Relaxed structures from a DFT study of Mg on C's site in C (Fd-3m)

They can include metastable forms, forms that only their symmetry keeps from distorting, and reference structures, such as a clean host or a free molecule. Many lattices were held, and may come from another functional.

A supercell with the defect (63 C and 1 Mg atoms, charge -2), relaxed in r2SCAN:
64
Lattice="0 0 7.1222 0 -7.1222 0 7.1222 0 0" pbc="T T T"
Mg 0.445 -6.677 0.445
C 4.006 -6.677 0.445
C 2.249 -4.873 0.415
C 0.445 -3.116 0.445
C 4.006 -3.116 0.445
C 5.763 -1.359 0.415
C 5.763 -4.873 0.475
C 2.249 -1.359 0.475
C 3.114 -5.79 1.332
C 1.332 -4.008 1.332
C 4.875 -3.984 1.324
C 3.138 -2.247 1.324
C 6.68 -2.224 1.332
C 4.899 -0.442 1.332
C 6.516 -5.626 1.496
C 1.496 -0.606 1.496
C 2.249 -6.707 2.249
C 5.763 -6.647 2.249
C 0.415 -4.873 2.249
C 3.999 -4.898 2.224
C 2.224 -3.123 2.224
C 5.788 -3.109 2.224
C 0.475 -1.359 2.249
C 4.013 -1.334 2.224
C 1.332 -5.79 3.114
C 4.875 -5.798 3.138
C 3.112 -4.01 3.112
C 6.688 -3.984 3.138
C 1.324 -2.247 3.138
C 4.9 -2.222 3.112
C 3.138 -0.434 3.138
C 6.68 -0.442 3.114
C 0.445 -6.677 4.006
C 4.006 -6.677 4.006
C 2.224 -4.898 3.999
C 5.788 -4.898 4.013
C 0.445 -3.116 4.006
C 4.006 -3.116 4.006
C 2.224 -1.334 4.013
C 5.788 -1.334 3.999
C 3.138 -5.798 4.875
C 6.68 -5.79 4.899
C 1.324 -3.984 4.875
C 4.9 -4.01 4.9
C 3.112 -2.222 4.9
C 6.688 -2.247 4.875
C 1.332 -0.442 4.899
C 4.875 -0.434 4.875
C 5.763 -6.707 5.763
C 2.249 -6.647 5.763
C 0.475 -4.873 5.763
C 4.013 -4.898 5.788
C 2.224 -3.109 5.788
C 5.788 -3.123 5.788
C 0.415 -1.359 5.763
C 3.999 -1.334 5.788
C 1.496 -5.626 6.516
C 6.516 -0.606 6.516
C 4.899 -5.79 6.681
C 3.138 -3.984 6.688
C 6.68 -4.008 6.681
C 1.332 -2.224 6.681
C 4.875 -2.248 6.688
C 3.114 -0.442 6.681

A supercell with the defect (215 C and 1 Mg atoms, charge -2), relaxed in r2SCAN:
216
Lattice="0 0 10.6834 0 -10.6834 0 10.6834 0 0" pbc="T T T"
Mg 0.447 -10.24 0.444
C 4.007 -10.238 0.445
C 7.567 -10.238 0.445
C 5.787 -8.457 0.445
C 2.255 -8.428 0.415
C 0.445 -6.677 0.445
C 4.024 -6.659 0.441
C 7.55 -6.66 0.449
C 2.227 -4.897 0.445
C 5.787 -4.897 0.445
C 9.347 -4.897 0.445
C 0.445 -3.117 0.445
C 4.024 -3.134 0.449
C 7.55 -3.134 0.441
C 9.318 -1.365 0.415
C 5.787 -1.337 0.445
C 9.319 -8.429 0.475
C 2.255 -1.365 0.476
C 3.118 -9.351 1.332
C 6.674 -9.346 1.337
C 1.332 -7.565 1.332
C 4.899 -7.564 1.336
C 8.426 -7.536 1.329
C 3.119 -5.784 1.336
C 6.669 -5.779 1.334
C 10.237 -5.784 1.337
C 1.337 -4.009 1.337
C 4.905 -4.014 1.335
C 8.454 -4.008 1.336
C 3.148 -2.258 1.33
C 6.675 -2.229 1.336
C 10.241 -2.227 1.332
C 4.899 -0.447 1.337
C 8.456 -0.442 1.332
C 10.072 -9.181 1.502
C 1.503 -0.613 1.504
C 5.787 -10.238 2.227
C 4.005 -8.46 2.223
C 7.556 -8.452 2.231
C 2.223 -6.679 2.223
C 5.785 -6.675 2.227
C 9.343 -6.666 2.231
C 0.445 -4.897 2.227
C 4.009 -4.899 2.227
C 7.566 -4.895 2.227
C 2.231 -3.128 2.231
C 5.789 -3.118 2.227
C 9.351 -3.115 2.223
C 4.018 -1.341 2.231
C 7.569 -1.333 2.223
C 2.255 -10.269 2.256
C 9.319 -10.208 2.254
C 0.415 -8.429 2.254
C 0.476 -1.365 2.256
C 1.332 -9.351 3.118
C 8.426 -9.354 3.148
C 4.899 -9.348 3.119
C 3.113 -7.57 3.114
C 6.672 -7.565 3.119
C 10.244 -7.536 3.148
C 1.335 -5.785 3.119
C 4.896 -5.788 3.117
C 8.455 -5.782 3.119
C 3.119 -4.011 3.119
C 6.678 -4.005 3.117
C 10.238 -4.008 3.119
C 1.329 -2.258 3.149
C 4.901 -2.228 3.119
C 8.46 -2.223 3.114
C 3.148 -0.439 3.149
C 6.675 -0.445 3.119
C 10.242 -0.442 3.118
C 0.445 -10.238 4.007
C 4.024 -10.242 4.024
C 7.55 -10.235 4.024
C 2.223 -8.46 4.005
C 5.785 -8.456 4.008
C 9.343 -8.452 4.018
C 0.441 -6.66 4.024
C 4.005 -6.678 4.005
C 7.566 -6.676 4.007
C 2.228 -4.899 4.008
C 5.787 -4.897 4.007
C 9.346 -4.895 4.008
C 0.449 -3.134 4.024
C 4.008 -3.117 4.008
C 7.569 -3.115 4.005
C 2.231 -1.341 4.018
C 5.789 -1.337 4.008
C 9.351 -1.333 4.005
C 3.119 -9.348 4.899
C 6.669 -9.349 4.904
C 10.237 -9.346 4.899
C 1.335 -7.564 4.899
C 4.896 -7.567 4.896
C 8.455 -7.565 4.901
C 3.116 -5.788 4.896
C 6.677 -5.786 4.897
C 10.239 -5.779 4.904
C 1.334 -4.014 4.905
C 4.897 -4.007 4.897
C 8.457 -4.005 4.896
C 3.119 -2.228 4.902
C 6.678 -2.226 4.896
C 10.238 -2.229 4.899
C 1.337 -0.447 4.899
C 4.905 -0.444 4.905
C 8.454 -0.445 4.899
C 2.227 -10.238 5.787
C 5.787 -10.238 5.787
C 9.347 -10.238 5.787
C 0.445 -8.457 5.787
C 4.009 -8.456 5.785
C 7.566 -8.456 5.789
C 2.228 -6.675 5.785
C 5.787 -6.677 5.787
C 9.346 -6.675 5.789
C 0.445 -4.897 5.787
C 4.007 -4.897 5.787
C 7.567 -4.897 5.787
C 2.227 -3.118 5.789
C 5.787 -3.117 5.787
C 9.346 -3.118 5.785
C 0.445 -1.337 5.787
C 4.008 -1.337 5.789
C 7.565 -1.337 5.785
C 1.337 -9.346 6.675
C 4.905 -9.349 6.669
C 8.454 -9.348 6.675
C 3.119 -7.565 6.672
C 6.678 -7.567 6.678
C 10.238 -7.564 6.675
C 1.334 -5.778 6.669
C 4.897 -5.786 6.677
C 8.457 -5.788 6.678
C 3.116 -4.005 6.678
C 6.676 -4.007 6.677
C 10.239 -4.014 6.669
C 1.335 -2.229 6.675
C 4.895 -2.226 6.678
C 8.455 -2.228 6.672
C 3.119 -0.445 6.675
C 6.669 -0.444 6.669
C 10.236 -0.447 6.675
C 4.024 -10.234 7.55
C 7.55 -10.242 7.549
C 0.449 -6.659 7.549
C 0.441 -3.134 7.55
C 0.445 -10.238 7.567
C 2.231 -8.452 7.555
C 5.789 -8.456 7.565
C 9.351 -8.46 7.569
C 4.008 -6.676 7.566
C 7.569 -6.678 7.568
C 2.227 -4.894 7.565
C 5.787 -4.897 7.567
C 9.346 -4.899 7.565
C 4.005 -3.115 7.569
C 7.566 -3.117 7.566
C 2.223 -1.333 7.569
C 5.785 -1.337 7.565
C 9.342 -1.341 7.555
C 3.148 -9.354 8.425
C 1.329 -7.535 8.425
C 10.244 -2.258 8.426
C 8.425 -0.439 8.425
C 10.241 -9.351 8.456
C 6.675 -9.348 8.454
C 4.901 -7.565 8.455
C 8.46 -7.57 8.46
C 3.119 -5.782 8.455
C 6.678 -5.788 8.457
C 10.238 -5.784 8.454
C 1.335 -4.008 8.455
C 4.895 -4.005 8.457
C 8.455 -4.011 8.455
C 3.113 -2.223 8.461
C 6.672 -2.228 8.455
C 1.332 -0.441 8.456
C 4.898 -0.445 8.455
C 9.318 -10.269 9.318
C 2.255 -10.207 9.319
C 5.787 -10.238 9.347
C 4.018 -8.452 9.342
C 0.476 -8.428 9.318
C 2.231 -6.665 9.342
C 5.789 -6.675 9.346
C 0.445 -4.897 9.347
C 4.008 -4.894 9.346
C 7.565 -4.899 9.346
C 5.785 -3.118 9.346
C 9.342 -3.128 9.342
C 0.414 -1.365 9.319
C 7.555 -1.341 9.342
C 7.569 -8.46 9.35
C 9.351 -6.679 9.35
C 2.223 -3.114 9.351
C 4.005 -1.333 9.351
C 1.503 -9.179 10.071
C 10.07 -0.612 10.071
C 8.456 -9.351 10.241
C 4.899 -9.346 10.237
C 6.675 -7.564 10.238
C 10.242 -7.565 10.241
C 3.148 -7.535 10.244
C 1.337 -5.784 10.237
C 4.905 -5.778 10.239
C 8.454 -5.785 10.238
C 3.119 -4.008 10.238
C 6.669 -4.014 10.239
C 10.236 -4.009 10.237
C 8.425 -2.258 10.244
C 1.332 -2.227 10.242
C 4.898 -2.229 10.238
C 3.117 -0.441 10.242
C 6.674 -0.447 10.237

A supercell with the defect (63 C and 1 Mg atoms, charge -2), relaxed in HSE06 with r2SCAN's correction to the forces for the k-mesh:
64
Lattice="0 0 7.0868 0 -7.0868 0 7.0868 0 0" pbc="T T T"
Mg 0.443 -6.644 0.442
C 3.987 -6.645 0.442
C 2.241 -4.848 0.415
C 0.444 -3.101 0.442
C 3.987 -3.101 0.442
C 5.734 -1.355 0.415
C 5.733 -4.848 0.469
C 2.241 -1.355 0.469
C 3.098 -5.76 1.327
C 1.325 -3.988 1.327
C 4.849 -3.963 1.319
C 3.121 -2.236 1.319
C 6.646 -2.212 1.327
C 4.873 -0.439 1.327
C 6.48 -5.594 1.493
C 1.491 -0.605 1.492
C 2.241 -6.672 2.239
C 5.733 -6.618 2.239
C 3.981 -4.874 2.213
C 0.417 -4.848 2.239
C 2.214 -3.107 2.213
C 5.76 -3.095 2.213
C 0.471 -1.355 2.239
C 3.993 -1.328 2.213
C 1.325 -5.76 3.099
C 4.849 -5.768 3.123
C 3.096 -3.989 3.098
C 6.654 -3.963 3.123
C 1.317 -2.236 3.123
C 4.875 -2.21 3.098
C 3.121 -0.431 3.123
C 6.646 -0.439 3.099
C 0.444 -6.645 3.985
C 3.987 -6.645 3.986
C 2.214 -4.874 3.98
C 5.76 -4.874 3.992
C 0.444 -3.101 3.986
C 3.987 -3.101 3.986
C 2.214 -1.328 3.991
C 5.76 -1.328 3.98
C 3.121 -5.768 4.851
C 6.646 -5.76 4.875
C 1.317 -3.964 4.851
C 4.875 -3.989 4.876
C 3.096 -2.211 4.876
C 6.654 -2.236 4.851
C 1.325 -0.439 4.875
C 4.849 -0.431 4.851
C 5.734 -6.672 5.732
C 2.241 -6.618 5.732
C 0.471 -4.848 5.732
C 0.417 -1.355 5.732
C 3.993 -4.874 5.758
C 2.214 -3.095 5.758
C 5.76 -3.107 5.758
C 3.981 -1.328 5.758
C 1.491 -5.595 6.482
C 6.481 -0.605 6.482
C 4.873 -5.76 6.648
C 6.646 -3.988 6.648
C 1.325 -2.212 6.647
C 3.098 -0.439 6.647
C 3.121 -3.964 6.655
C 4.849 -2.236 6.655

A supercell with the defect (63 C and 1 Mg atoms, charge -2), relaxed in PBEsol with r2SCAN's correction to the forces for the k-mesh:
64
Lattice="0 0 7.1099 0 -7.1099 0 7.1099 0 0" pbc="T T T"
Mg 0.445 -6.667 0.443
C 4 -6.666 0.443
C 2.247 -4.864 0.416
C 0.445 -3.111 0.443
C 4 -3.111 0.444
C 5.753 -1.359 0.416
C 5.753 -4.864 0.471
C 2.247 -1.358 0.471
C 3.108 -5.779 1.331
C 1.33 -4.001 1.331
C 4.865 -3.977 1.323
C 3.132 -2.243 1.323
C 6.667 -2.219 1.331
C 4.889 -0.441 1.331
C 6.5 -5.611 1.499
C 1.498 -0.609 1.499
C 2.247 -6.694 2.246
C 5.753 -6.639 2.246
C 0.418 -4.864 2.246
C 3.994 -4.89 2.22
C 2.221 -3.118 2.22
C 5.779 -3.105 2.22
C 0.473 -1.359 2.246
C 4.007 -1.333 2.22
C 1.33 -5.779 3.109
C 4.865 -5.787 3.133
C 3.106 -4.002 3.108
C 6.675 -3.977 3.133
C 1.321 -2.243 3.133
C 4.891 -2.218 3.108
C 3.132 -0.433 3.133
C 6.668 -0.441 3.109
C 0.445 -6.666 3.999
C 4 -6.666 3.998
C 2.221 -4.89 3.992
C 5.779 -4.89 4.005
C 0.445 -3.111 3.998
C 4 -3.111 3.998
C 2.221 -1.333 4.005
C 5.779 -1.333 3.992
C 3.132 -5.787 4.867
C 6.667 -5.779 4.891
C 1.321 -3.976 4.867
C 4.891 -4.002 4.892
C 3.106 -2.218 4.892
C 6.675 -2.243 4.867
C 1.329 -0.441 4.891
C 4.865 -0.433 4.867
C 5.753 -6.694 5.751
C 2.247 -6.639 5.751
C 0.473 -4.864 5.751
C 4.007 -4.89 5.777
C 2.221 -3.105 5.777
C 5.779 -3.118 5.777
C 0.418 -1.358 5.751
C 3.994 -1.333 5.777
C 1.498 -5.611 6.501
C 6.499 -0.609 6.501
C 4.889 -5.779 6.669
C 3.132 -3.976 6.677
C 6.668 -4.001 6.669
C 1.329 -2.219 6.669
C 4.865 -2.243 6.677
C 3.108 -0.441 6.669
